Relaxed structures: Nb3CN2

One point defect at a time was put into Nb3CN2: C vacancy; N-on-C antisite; C interstitial. The perfect cell has 30 atoms. Its lattice was held, and the atoms relaxed.

Nb3CN2 (Amm2), relaxed in r2SCAN:
{"group": "Amm2", "cell": {"a": 2.864, "b": 2.988, "c": 15.511}, "sites": [["C", "2a", 0, 0, 0.2212], ["N", "2a", 0, 0, 0.5542], ["N", "2a", 0, 0, 0.8911], ["Nb", "2b", 0.5, 0, 0.1107], ["Nb", "2b", 0.5, 0, 0.4452], ["Nb", "2b", 0.5, 0, 0.7777]]}

Nb3CN2 (Amm2), relaxed in PBE:
{"group": "Amm2", "cell": {"a": 2.872, "b": 2.995, "c": 15.539}, "sites": [["C", "2a", 0, 0, 0.2212], ["N", "2a", 0, 0, 0.5543], ["N", "2a", 0, 0, 0.891], ["Nb", "2b", 0.5, 0, 0.1108], ["Nb", "2b", 0.5, 0, 0.4451], ["Nb", "2b", 0.5, 0, 0.7776]]}

A neutral C vacancy in Nb3CN2 (Amm2), 30-atom cell, relaxed in r2SCAN:
29
Lattice="5.728 2.9882 0 2.864 -5.9765 0 -2.864 -1.4941 -7.7556" pbc="T T T"
Nb 1.432 -5.974 -6.894
Nb -1.431 -2.987 -6.903
Nb 1.432 -2.988 -6.899
Nb 4.295 -2.99 -6.903
Nb 1.432 -0.002 -6.894
N 0.002 -4.475 -6.064
N 2.862 -1.501 -6.064
N 2.864 1.494 -6.061
N 2.865 -4.483 -6.047
N -0.001 -1.494 -6.047
Nb 1.406 -4.456 -4.317
Nb 4.325 -4.457 -4.318
Nb 1.458 -1.521 -4.317
Nb 4.296 -1.494 -4.315
Nb 4.267 1.469 -4.318
C 0.002 -2.955 -3.45
C 2.862 -3.022 -3.45
C 5.747 -2.987 -3.442
C 2.845 -0.001 -3.442
Nb 1.432 -2.988 -1.719
Nb 4.297 -2.995 -1.722
Nb 7.14 -2.989 -1.689
Nb 1.453 0 -1.689
Nb 4.295 0.006 -1.722
N 2.866 -4.495 -0.854
N 5.726 1.507 -0.854
N 2.858 -1.485 -0.84
N 5.734 -1.503 -0.84
N 2.864 1.494 -0.828

A neutral C vacancy in Nb3CN2 (Amm2), 30-atom cell, relaxed in PBE:
29
Lattice="5.7432 2.9946 0 2.8716 -5.9892 0 -2.8716 -1.4973 -7.7695" pbc="T T T"
Nb 1.436 -5.987 -6.905
Nb -1.435 -2.993 -6.915
Nb 1.436 -2.995 -6.912
Nb 4.306 -2.996 -6.915
Nb 1.436 -0.002 -6.905
N 0.002 -4.485 -6.072
N 2.873 -4.491 -6.057
N -0.001 -1.498 -6.057
N 2.87 -1.504 -6.072
N 2.872 1.497 -6.07
Nb 1.412 -4.468 -4.323
Nb 4.335 -4.468 -4.324
Nb 1.46 -1.522 -4.323
Nb 4.307 -1.497 -4.32
Nb 4.28 1.473 -4.324
C 0.003 -2.963 -3.457
C 2.869 -3.026 -3.457
C 5.762 -2.993 -3.448
C 2.852 -0.002 -3.448
Nb 1.436 -2.995 -1.724
Nb 4.308 -3.001 -1.727
Nb 7.159 -2.995 -1.695
Nb 1.456 0.001 -1.695
Nb 4.307 0.007 -1.727
N 2.874 -4.504 -0.857
N 5.741 1.51 -0.857
N 2.866 -1.488 -0.844
N 5.749 -1.507 -0.844
N 2.872 1.497 -0.831

A neutral N-on-C antisite in Nb3CN2 (Amm2), 30-atom cell, relaxed in r2SCAN:
30
Lattice="5.728 2.9882 0 2.864 -5.9765 0 -2.864 -1.4941 -7.7556" pbc="T T T"
Nb 1.432 -5.976 -6.904
Nb -1.432 -2.985 -6.903
Nb 1.432 -2.988 -6.898
Nb 4.296 -2.992 -6.903
Nb 1.432 0 -6.904
N 0.003 -4.479 -6.062
N 2.864 -4.489 -6.058
N 0 -1.487 -6.058
N 2.861 -1.497 -6.062
N 2.864 1.494 -6.057
Nb 1.428 -4.48 -4.306
Nb 4.301 -4.485 -4.306
Nb 1.436 -1.496 -4.306
Nb 4.296 -1.494 -4.31
Nb 4.291 1.496 -4.306
C 0.003 -2.983 -3.435
C 2.861 -2.994 -3.435
C 5.732 -2.992 -3.436
N 0 0 -3.428
C 2.86 0.004 -3.436
Nb 1.432 -2.988 -1.717
Nb 4.296 -2.988 -1.718
Nb 7.156 -2.99 -1.72
Nb 1.436 0.002 -1.72
Nb 4.296 0 -1.718
N 2.864 -4.486 -0.85
N 5.728 1.498 -0.85
N 2.859 -1.486 -0.842
N 5.733 -1.502 -0.842
N 2.864 1.494 -0.843

A neutral N-on-C antisite in Nb3CN2 (Amm2), 30-atom cell, relaxed in PBE:
30
Lattice="5.7432 2.9946 0 2.8716 -5.9892 0 -2.8716 -1.4973 -7.7695" pbc="T T T"
Nb 1.435 -5.989 -6.916
Nb -1.436 -2.992 -6.914
Nb 1.436 -2.995 -6.91
Nb 4.307 -2.998 -6.914
Nb 1.436 0 -6.916
N 0.003 -4.489 -6.071
N 2.872 -4.498 -6.068
N 0 -1.492 -6.068
N 2.868 -1.5 -6.071
N 2.872 1.497 -6.066
Nb 1.432 -4.49 -4.313
Nb 4.312 -4.494 -4.313
Nb 1.44 -1.499 -4.313
Nb 4.307 -1.497 -4.317
Nb 4.303 1.499 -4.313
C 0.003 -2.99 -3.441
C 2.869 -2.999 -3.441
C 5.746 -2.998 -3.442
N 0 0 -3.433
C 2.869 0.004 -3.442
Nb 1.436 -2.995 -1.721
Nb 4.307 -2.994 -1.722
Nb 7.175 -2.996 -1.724
Nb 1.44 0.002 -1.724
Nb 4.308 0 -1.722
N 2.872 -4.496 -0.853
N 5.743 1.501 -0.853
N 2.866 -1.489 -0.846
N 5.748 -1.505 -0.846
N 2.872 1.497 -0.847

A neutral C interstitial in Nb3CN2 (Amm2), 30-atom cell, relaxed in r2SCAN:
31
Lattice="5.728 2.9882 0 2.864 -5.9765 0 -2.864 -1.4941 -7.7556" pbc="T T T"
Nb 1.409 -2.988 -6.956
Nb 1.427 -5.974 -6.913
Nb -1.467 -3.016 -6.932
Nb 4.286 -2.961 -6.932
Nb 1.392 -0.002 -6.913
N 2.852 -4.346 -6.196
N -0.033 -1.63 -6.196
N -0.011 -4.481 -6.092
N 5.705 -4.482 -6.077
N 2.83 -1.495 -6.092
C 2.842 -5.976 -4.644
Nb 1.378 -4.421 -4.331
Nb 4.311 -4.412 -4.332
Nb 1.44 -1.556 -4.33
Nb 4.273 -1.494 -4.333
Nb 4.236 1.424 -4.332
C -0.029 -2.971 -3.45
C 2.848 -3.005 -3.451
C 5.724 -2.978 -3.441
C 2.823 -0.01 -3.441
C 2.842 -5.979 -3.256
Nb 1.41 -2.988 -1.746
Nb 4.275 -2.992 -1.743
Nb 7.116 -2.987 -1.677
Nb 1.431 -0.001 -1.677
Nb 4.272 0.004 -1.743
N 2.838 -1.508 -0.879
N 5.709 -1.48 -0.879
N 2.86 -4.488 -0.84
N 5.705 -4.482 -0.845
N 5.687 1.5 -0.84

A neutral C interstitial in Nb3CN2 (Amm2), 30-atom cell, relaxed in PBE:
31
Lattice="5.7432 2.9946 0 2.8716 -5.9892 0 -2.8716 -1.4973 -7.7695" pbc="T T T"
Nb 1.413 -2.994 -6.967
Nb 1.43 -5.988 -6.918
Nb -1.472 -3.022 -6.944
Nb 4.298 -2.967 -6.944
Nb 1.396 -0.001 -6.918
N 2.861 -4.353 -6.205
N -0.035 -1.636 -6.205
N -0.014 -4.49 -6.099
N 5.72 -4.492 -6.086
N 2.84 -1.499 -6.098
C 2.849 -5.989 -4.685
Nb 1.383 -4.434 -4.335
Nb 4.321 -4.427 -4.337
Nb 1.443 -1.555 -4.334
Nb 4.285 -1.497 -4.338
Nb 4.249 1.433 -4.337
C -0.03 -2.977 -3.455
C 2.857 -3.012 -3.455
C 5.737 -2.982 -3.445
C 2.832 -0.012 -3.445
C 2.849 -5.991 -3.279
Nb 1.413 -2.995 -1.747
Nb 4.287 -3 -1.744
Nb 7.137 -2.994 -1.683
Nb 1.432 -0.001 -1.683
Nb 4.283 0.005 -1.744
N 2.846 -1.511 -0.882
N 5.724 -1.483 -0.882
N 2.866 -4.497 -0.845
N 5.72 -4.492 -0.843
N 5.703 1.503 -0.845
